Relaxed structures: HfZrO4

Hydrostatic pressure was applied to HfZrO4. The atoms and the lattice relaxed at each pressure.

HfZrO4 (P4/mmm), at 2 GPa, relaxed in PBE (VASP):
{"group": "P4/mmm", "cell": {"a": 3.593, "c": 5.082}, "sites": [["Hf", "1d", 0.5, 0.5, 0.5], ["O", "4i", 0, 0.5, 0.2521], ["Zr", "1a", 0, 0, 0]]}

HfZrO4 (P4/mmm), at 4 GPa, relaxed in PBE (VASP):
{"group": "P4/mmm", "cell": {"a": 3.584, "c": 5.069}, "sites": [["Hf", "1d", 0.5, 0.5, 0.5], ["O", "4i", 0, 0.5, 0.2521], ["Zr", "1a", 0, 0, 0]]}

HfZrO4 (P4/mmm), at 8 GPa, relaxed in PBE (VASP):
{"group": "P4/mmm", "cell": {"a": 3.566, "c": 5.044}, "sites": [["Hf", "1d", 0.5, 0.5, 0.5], ["O", "4i", 0, 0.5, 0.252], ["Zr", "1a", 0, 0, 0]]}
